Relaxed structures: Y8C3N

The amount of Hf in Y8C3N was varied, by putting it in place of one Y atom (next to 2 C and 1 N) in cells of 48 and 12 atoms. In each cell the atoms and the lattice relaxed.

Y8C3N (R-3m), relaxed in optB88-vdW (VASP):
{"group": "R-3m", "cell": {"a": 7.138, "c": 18.026}, "sites": [["C", "9d", 0, 0.5, 0.5], ["N", "3b", 0, 0, 0.5], ["Y", "6c", 0, 0, 0.2428], ["Y", "18h", 0.0012, 0.5006, 0.2412]]}

Hf substituting for Y (next to 2 C and 1 N) in Y8C3N (R-3m), 3.12% Hf, relaxed in r2SCAN (our DFT code):
48
Lattice="7.158 4.1337 -6.0288 7.1565 -4.1318 6.0283 -0.0009 -8.2659 -6.0288" pbc="T T T"
Y 5.354 -5.173 -10.382
Y 8.95 -5.168 -10.381
Y 7.157 -2.05 -10.382
C 7.155 -6.198 -9.038
C 5.365 -3.097 -9.037
C 8.945 -3.097 -9.038
Y 7.154 -4.131 -7.667
Y 5.366 -9.308 -4.357
Y 3.579 -6.193 -4.383
Y 7.141 -6.202 -4.383
Y 10.743 -6.203 -4.407
Y 1.786 -3.083 -4.391
Y 8.942 -3.084 -4.383
Y 3.563 -0.005 -4.391
Y 7.153 -0.003 -4.383
Y 10.744 0.006 -4.357
Y 8.956 -9.274 -4.335
Y 5.391 -3.113 -4.346
Y 12.509 -3.12 -4.335
C 7.169 -10.314 -3.015
N 10.728 -10.315 -3.014
C 5.366 -7.239 -3.01
C 3.592 -4.134 -3.018
N 14.297 -4.133 -3.014
C 12.516 -1.051 -3.015
C 5.377 -1.044 -3.018
C 8.952 -1.027 -3.01
C 8.943 -7.092 -2.938
N 7.28 -4.203 -2.94
C 10.613 -4.199 -2.938
Hf 8.939 -5.161 -1.857
Y 3.579 -8.272 -1.668
Y 10.733 -8.232 -1.653
Y 1.781 -5.151 -1.684
Y 5.403 -5.182 -1.656
Y 12.496 -5.179 -1.653
Y 3.588 -2.071 -1.657
Y 7.189 -2.088 -1.656
Y 5.351 1.033 -1.684
Y 8.953 1.036 -1.668
Y 7.151 -8.233 -1.625
Y 10.706 -2.076 -1.625
Y 7.173 -4.142 1.614
C 8.946 -5.165 2.993
N 3.582 -2.068 3.017
Y 7.153 -6.213 4.345
Y 5.37 -3.101 4.348
Y 8.957 -3.088 4.345

Hf substituting for Y (next to 2 C and 1 N) in Y8C3N (R-3m), 3.12% Hf, relaxed in PBEsol (our DFT code):
48
Lattice="7.0504 4.073 -5.9867 7.05 -4.0703 5.988 -0.0021 -8.1423 -5.9867" pbc="T T T"
Y 5.271 -5.096 -10.307
Y 8.818 -5.091 -10.306
Y 7.049 -2.017 -10.307
C 7.047 -6.105 -8.975
C 5.286 -3.052 -8.973
C 8.81 -3.05 -8.975
Y 7.047 -4.069 -7.615
Y 10.584 -6.11 -4.371
Y 1.756 -3.041 -4.353
Y 3.512 0 -4.353
Y 5.282 -9.17 -4.323
Y 8.824 -9.127 -4.3
Y 3.525 -6.102 -4.35
Y 7.032 -6.108 -4.347
Y 5.325 -3.074 -4.308
Y 12.316 -3.079 -4.3
Y 8.806 -3.036 -4.347
Y 7.047 -0.002 -4.35
Y 10.582 0.011 -4.323
C 7.059 -10.161 -2.992
N 10.567 -10.162 -2.99
C 5.283 -7.132 -2.988
C 3.537 -4.073 -2.995
N 14.085 -4.071 -2.99
C 5.296 -1.027 -2.995
C 8.818 -1.009 -2.988
C 12.33 -1.033 -2.992
C 8.809 -6.997 -2.924
N 7.157 -4.132 -2.93
C 10.464 -4.13 -2.924
Hf 8.8 -5.081 -1.839
Y 3.523 -8.153 -1.659
Y 1.751 -5.073 -1.674
Y 5.268 1.02 -1.674
Y 8.822 1.026 -1.659
Y 7.044 -8.111 -1.616
Y 10.572 -8.113 -1.644
Y 5.322 -5.103 -1.647
Y 12.312 -5.099 -1.644
Y 7.08 -2.057 -1.647
Y 3.532 -2.039 -1.647
Y 10.547 -2.044 -1.616
Y 7.064 -4.078 1.609
C 8.813 -5.088 2.977
N 3.528 -2.037 2.998
Y 7.047 -6.122 4.313
Y 5.288 -3.053 4.316
Y 8.825 -3.042 4.313

Hf substituting for Y (next to 2 C and 1 N) in Y8C3N (R-3m), 3.12% Hf, relaxed in r2SCAN+SOC (our DFT code):
48
Lattice="7.1569 4.1334 -6.027 7.1557 -4.1314 6.0269 -0.0011 -8.2648 -6.027" pbc="T T T"
Y 5.353 -5.172 -10.38
Y 8.949 -5.167 -10.378
Y 7.156 -2.05 -10.38
C 7.154 -6.197 -9.035
C 5.364 -3.097 -9.034
C 8.944 -3.097 -9.035
Y 7.153 -4.13 -7.664
Y 5.366 -9.306 -4.357
Y 3.579 -6.192 -4.382
Y 7.141 -6.201 -4.382
Y 10.741 -6.201 -4.407
Y 1.786 -3.082 -4.391
Y 8.94 -3.084 -4.382
Y 3.562 -0.005 -4.391
Y 7.152 -0.003 -4.382
Y 10.742 0.006 -4.357
Y 8.955 -9.272 -4.334
Y 5.391 -3.112 -4.346
Y 12.507 -3.119 -4.334
C 7.167 -10.312 -3.014
N 10.726 -10.314 -3.012
C 5.365 -7.238 -3.009
C 3.592 -4.134 -3.017
N 14.295 -4.132 -3.012
C 12.514 -1.051 -3.014
C 5.376 -1.044 -3.017
C 8.951 -1.027 -3.009
C 8.942 -7.09 -2.937
N 7.28 -4.203 -2.94
C 10.611 -4.199 -2.937
Hf 8.938 -5.16 -1.855
Y 3.578 -8.271 -1.666
Y 10.731 -8.23 -1.651
Y 1.78 -5.15 -1.683
Y 5.403 -5.181 -1.655
Y 12.493 -5.179 -1.651
Y 3.587 -2.071 -1.656
Y 7.189 -2.089 -1.655
Y 5.35 1.033 -1.683
Y 8.952 1.037 -1.666
Y 7.15 -8.231 -1.623
Y 10.704 -2.077 -1.623
Y 7.172 -4.141 1.612
C 8.945 -5.164 2.992
N 3.581 -2.068 3.017
Y 7.152 -6.212 4.345
Y 5.37 -3.1 4.348
Y 8.956 -3.088 4.345

Hf substituting for Y (next to 2 C and 1 N) in Y8C3N (R-3m), 3.12% Hf, relaxed in HSE06 (our DFT code):
48
Lattice="7.1507 4.1293 -6.0056 7.1494 -4.1277 6.0051 -0.0007 -8.2573 -6.0056" pbc="T T T"
Y 5.35 -5.167 -10.344
Y 8.939 -5.161 -10.344
Y 7.149 -2.05 -10.344
C 7.148 -6.192 -9.004
C 5.358 -3.094 -9.001
C 8.937 -3.094 -9.004
Y 7.147 -4.126 -7.637
Y 3.577 -6.186 -4.368
Y 7.136 -6.196 -4.366
Y 10.732 -6.196 -4.391
Y 1.786 -3.078 -4.374
Y 8.934 -3.082 -4.366
Y 3.559 -0.008 -4.374
Y 7.145 -0.005 -4.368
Y 5.364 -9.296 -4.343
Y 8.945 -9.269 -4.322
Y 5.378 -3.105 -4.334
Y 12.5 -3.112 -4.322
Y 10.733 0.002 -4.343
C 7.162 -10.303 -3.005
N 10.716 -10.304 -3.004
C 5.362 -7.23 -2.997
C 3.589 -4.129 -3.008
N 14.282 -4.128 -3.004
C 12.503 -1.051 -3.005
C 5.37 -1.044 -3.008
C 8.942 -1.028 -2.997
C 8.936 -7.089 -2.93
N 7.273 -4.199 -2.929
C 10.607 -4.194 -2.93
Hf 8.935 -5.159 -1.841
Y 3.576 -8.26 -1.661
Y 1.782 -5.147 -1.675
Y 5.349 1.031 -1.675
Y 8.941 1.033 -1.661
Y 7.145 -8.226 -1.618
Y 10.723 -8.223 -1.645
Y 5.394 -5.176 -1.649
Y 12.483 -5.174 -1.645
Y 3.584 -2.069 -1.647
Y 7.179 -2.083 -1.649
Y 10.697 -2.074 -1.618
Y 7.166 -4.137 1.608
C 8.937 -5.16 2.983
N 3.578 -2.066 3.006
Y 7.145 -6.203 4.332
Y 5.366 -3.098 4.333
Y 8.945 -3.086 4.332

Hf substituting for Y (next to 2 C and 1 N) in Y8C3N (R-3m), 12.5% Hf, relaxed in r2SCAN (our DFT code):
12
Lattice="-7.0882 -0.0031 -0.0016 -3.5468 -6.1433 0 3.5463 2.0481 5.9465" pbc="T T T"
Y -7.069 -4.11 1.56
Y -3.566 -4.102 1.576
Y -1.777 -1.004 1.576
Y -5.311 -1.03 1.704
C -5.314 -5.123 2.956
C -1.776 -5.008 3.053
N -3.444 -2.107 3.051
C -0.097 -2.101 3.053
Hf -1.783 -3.066 4.105
Y -5.31 -3.101 4.335
Y -3.516 0.005 4.335
Y -0.027 0.016 4.366

Hf substituting for Y (next to 2 C and 1 N) in Y8C3N (R-3m), 12.5% Hf, relaxed in PBEsol (our DFT code):
12
Lattice="-6.9911 -0.0044 -0.0004 -3.4993 -6.061 0 3.4971 2.0216 5.8941" pbc="T T T"
Y -6.974 -4.055 1.55
Y -3.518 -4.045 1.567
Y -1.756 -0.992 1.567
Y -5.235 -1.018 1.686
C -5.243 -5.054 2.937
C -1.752 -4.949 3.02
N -3.407 -2.073 3.015
C -0.09 -2.069 3.02
Hf -1.762 -3.024 4.082
Y -5.236 -3.056 4.296
Y -3.47 0.001 4.296
Y -0.024 0.014 4.327

Hf substituting for Y (next to 2 C and 1 N) in Y8C3N (R-3m), 12.5% Hf, relaxed in optB88-vdW (VASP):
12
Lattice="-7.0541 -0.0036 0.0006 -3.5302 -6.1145 0 3.5276 2.0397 5.8968" pbc="T T T"
Y -7.037 -4.09 1.538
Y -3.55 -4.081 1.551
Y -1.77 -0.999 1.551
Y -5.285 -1.025 1.672
C -5.29 -5.098 2.936
C -1.768 -4.991 3.027
N -3.435 -2.093 3.027
C -0.092 -2.088 3.027
Hf -1.776 -3.051 4.094
Y -5.284 -3.084 4.311
Y -3.502 0.004 4.311
Y -0.026 0.015 4.339

Hf substituting for Y (next to 2 C and 1 N) in Y8C3N (R-3m), 12.5% Hf, relaxed in r2SCAN+SOC (our DFT code):
12
Lattice="-7.0886 -0.0035 -0.0025 -3.5473 -6.1442 0 3.5474 2.048 5.9426" pbc="T T T"
Y -7.07 -4.11 1.556
Y -3.566 -4.103 1.573
Y -1.777 -1.005 1.573
Y -5.31 -1.03 1.704
C -5.315 -5.124 2.953
N -3.443 -2.108 3.049
C -1.776 -5.009 3.051
C -0.098 -2.102 3.051
Hf -1.783 -3.067 4.102
Y -5.31 -3.102 4.334
Y -3.516 0.005 4.334
Y -0.027 0.016 4.365

Hf substituting for Y (next to 2 C and 1 N) in Y8C3N (R-3m), 12.5% Hf, relaxed in HSE06 (our DFT code):
12
Lattice="-7.0767 -0.0019 -0.0008 -3.54 -6.1315 0 3.5396 2.0441 5.9374" pbc="T T T"
Y -7.058 -4.1 1.563
Y -3.56 -4.095 1.581
Y -1.774 -1.001 1.581
Y -5.305 -1.025 1.693
C -5.307 -5.111 2.957
C -1.771 -5.005 3.042
N -3.442 -2.101 3.045
C -0.091 -2.095 3.042
Hf -1.776 -3.062 4.106
Y -5.303 -3.093 4.327
Y -3.513 0.007 4.327
Y -0.026 0.015 4.356
